Computed properties of Ni2AsBi (P-6m2)

The starting structure is that of NiAs (P6_3/mmc), with 1/2 of the As replaced by Bi in one ordered arrangement.

Structure relaxed by PBEsol in the program GPAW. Relaxed separately: the machine-learned potential PET-OMat-S.

Computing times, on virtual CPUs of a shared server
Method | k-points | One run
PBEsol (GPAW) | 11×11×7 | 1.9 min on 2 CPUs
PET-OMat-S | n/a | under 1 s on 1 CPU
One run is the wall time to compute the 4-atom cell from scratch, at fixed geometry with those k-points, plus any analysis of its bands, orbitals and charges, which differs between methods.

The density of states is a broadened average over interpolated bands, and can be 20% or more from the value at the Fermi level itself. The properties listed below are for a state with no moment on Ni. The Fermi velocity is from interpolated bands, which at times puts it 10 to 20% too low.

The crystal is hexagonal (P-6m2). Its primitive cell in POSCAR format:
Ni2AsBi
1.0
3.8126 0 0
-1.9063 3.3018 0
0 0 5.2041
Ni As Bi
2 1 1
Direct
0.6667 0.3333 0.772
0.6667 0.3333 0.228
0 0 0
0.3333 0.6667 0.5

Property | Method and value
Formation energy (eV/atom) | PBEsol gives −0.134, PET-OMat-S gives −0.077
Volume per atom (Å³) | PBEsol gives 16.38, PET-OMat-S gives 17.08
Bulk modulus (GPa) | PET-OMat-S gives 106
Density of states at E_F (states/eV per atom) | PBEsol gives 0.61
Shear modulus (GPa) | PET-OMat-S gives 28
Debye temperature from elasticity (K) | PET-OMat-S gives 221
Highest phonon at Γ (cm⁻¹) | PBEsol gives 268, PET-OMat-S gives 257
Mean Fermi velocity (10⁵ m/s) | PBEsol gives 5.6

It has no band gap in PBEsol, and the states at the Fermi level are mainly Ni d.

At 0 K, PBEsol finds no imaginary vibration at the zone centre.